Computed properties of Lu3Zr (Pm-3m)

This crystal was built from Sc3Zr (Pm-3m) by replacing Sc by Lu.

Method
We optimised the atoms and lattice with plane-wave r2SCAN in our DFT code, keeping the symmetry. For comparison we relaxed it with PBEsol (our DFT code).

Computing times, on virtual CPUs of a shared AMD EPYC server
Method | k-points | One run
r2SCAN (our DFT code) | 9×9×9 | 25 s on 1 CPU
PBEsol (our DFT code) | 9×9×9 | 20 s on 1 CPU
rSCAN (GPAW) | 9×9×9 | not given
HSE06 (our DFT code) | 7×7×7 | 29 s on 6 CPUs
One run is the wall time to compute the 4-atom cell from scratch, at fixed geometry with those k-points, plus any analysis of its bands, orbitals and charges, which differs between methods.

The plasma energy is the unscreened one, from the bands' slopes on the Fermi surface, which was sampled on a fine grid of its own, and not on the k-mesh. It is not the plasmon's energy, which is shifted by transitions between bands. Among metals that have been measured, Drude fits to optical data mostly come within 10% of such values for simple and noble metals. They are up to about 40% lower for transition metals and their compounds, and lower still for strongly correlated ones. The resistivity is only the part that phonons cause in a perfect, ordered crystal, by the Boltzmann equation with harmonic phonons and no thermal expansion. In tests, half of 74 compounds measured 1.1 to 2 times r2SCAN's value, or 1.2 to 2.1 times PBEsol's, in part from their defects. A quarter measured more, carbides often several times as much, and a few about a third less than was computed. With a mean free path under about 3 nm a real metal's resistivity begins to saturate. That is left out, and may be why PBEsol puts titanium's and vanadium's about 25% high. Vanadium's is 60% high in r2SCAN, which makes its coupling too strong.

Properties
Method | Formation energy (eV/atom) | Volume per atom (Å³) | Resistivity from phonons at 300 K (mean over directions), in μΩ cm | Drude plasma energy (mean over directions), in eV
r2SCAN | 0.089 | 27.00 | n/a | 2.98
PBEsol | 0.067 | 25.53 | 57.1 | 3.28

It has no band gap in r2SCAN, and the states at the Fermi level are mainly Lu d and Zr d. It has none in HSE06 either.

Stability
At 0 K, r2SCAN finds no imaginary vibration in a supercell of 108 atoms. In r2SCAN it is unstable against its elements.

Structure
The crystal is cubic, Pm-3m (No. 221), with a = 4.762 Å. Its sites are Lu 3c (0, 1/2, 1/2); Zr 1a (0, 0, 0).